Relaxed structures: Sc3In3AlN7

In Sc3In3AlN7, every Al atom was replaced by Ga or Y. Each began in the structure of Sc3In3AlN7, and the atoms and the lattice relaxed within its symmetry.

Sc3In3AlN7 (R3m), relaxed in PBEsol:
{"group": "R3m", "cell": {"a": 3.188, "c": 54.195}, "sites": [["Al", "3a", 0, 0, 0.9999], ["In", "3a", 0, 0, 0.1428], ["In", "3a", 0, 0, 0.2869], ["In", "3a", 0, 0, 0.7129], ["N", "3a", 0, 0, 0.0716], ["N", "3a", 0, 0, 0.2149], ["N", "3a", 0, 0, 0.3534], ["N", "3a", 0, 0, 0.5016], ["N", "3a", 0, 0, 0.6463], ["N", "3a", 0, 0, 0.7841], ["N", "3a", 0, 0, 0.9282], ["Sc", "3a", 0, 0, 0.4278], ["Sc", "3a", 0, 0, 0.572], ["Sc", "3a", 0, 0, 0.8577]]}

Sc3In3GaN7 (R3m), unstable to distortion according to a learned potential, relaxed in r2SCAN:
{"group": "R3m", "cell": {"a": 3.215, "c": 54.588}, "sites": [["Ga", "3a", 0, 0, 0.0001], ["In", "3a", 0, 0, 0.2867], ["In", "3a", 0, 0, 0.7135], ["In", "3a", 0, 0, 0.8571], ["N", "3a", 0, 0, 0.072], ["N", "3a", 0, 0, 0.2156], ["N", "3a", 0, 0, 0.3548], ["N", "3a", 0, 0, 0.4987], ["N", "3a", 0, 0, 0.6454], ["N", "3a", 0, 0, 0.7853], ["N", "3a", 0, 0, 0.9282], ["Sc", "3a", 0, 0, 0.1424], ["Sc", "3a", 0, 0, 0.4282], ["Sc", "3a", 0, 0, 0.5719]]}

Sc3In3GaN7 (R3m), unstable to distortion according to a learned potential, relaxed in PBEsol:
{"group": "R3m", "cell": {"a": 3.205, "c": 54.327}, "sites": [["Ga", "3a", 0, 0, 0.0001], ["In", "3a", 0, 0, 0.2865], ["In", "3a", 0, 0, 0.7138], ["In", "3a", 0, 0, 0.857], ["N", "3a", 0, 0, 0.0723], ["N", "3a", 0, 0, 0.2157], ["N", "3a", 0, 0, 0.3548], ["N", "3a", 0, 0, 0.4984], ["N", "3a", 0, 0, 0.6454], ["N", "3a", 0, 0, 0.7854], ["N", "3a", 0, 0, 0.9279], ["Sc", "3a", 0, 0, 0.1424], ["Sc", "3a", 0, 0, 0.4284], ["Sc", "3a", 0, 0, 0.5718]]}

Sc3In3YN7 (R3m), relaxed in r2SCAN:
{"group": "R3m", "cell": {"a": 3.293, "c": 55.274}, "sites": [["In", "3a", 0, 0, 0.1434], ["In", "3a", 0, 0, 0.2836], ["In", "3a", 0, 0, 0.7162], ["N", "3a", 0, 0, 0.0741], ["N", "3a", 0, 0, 0.2135], ["N", "3a", 0, 0, 0.3585], ["N", "3a", 0, 0, 0.5013], ["N", "3a", 0, 0, 0.6413], ["N", "3a", 0, 0, 0.7855], ["N", "3a", 0, 0, 0.9257], ["Sc", "3a", 0, 0, 0.4298], ["Sc", "3a", 0, 0, 0.5701], ["Sc", "3a", 0, 0, 0.8569], ["Y", "3a", 0, 0, 0.9999]]}

Sc3In3YN7 (R3m), relaxed in PBEsol:
{"group": "R3m", "cell": {"a": 3.282, "c": 54.87}, "sites": [["In", "3a", 0, 0, 0.2838], ["In", "3a", 0, 0, 0.7164], ["In", "3a", 0, 0, 0.8565], ["N", "3a", 0, 0, 0.0745], ["N", "3a", 0, 0, 0.2146], ["N", "3a", 0, 0, 0.3585], ["N", "3a", 0, 0, 0.4985], ["N", "3a", 0, 0, 0.6417], ["N", "3a", 0, 0, 0.7865], ["N", "3a", 0, 0, 0.9257], ["Sc", "3a", 0, 0, 0.143], ["Sc", "3a", 0, 0, 0.4299], ["Sc", "3a", 0, 0, 0.5702], ["Y", "3a", 0, 0, 0.0001]]}
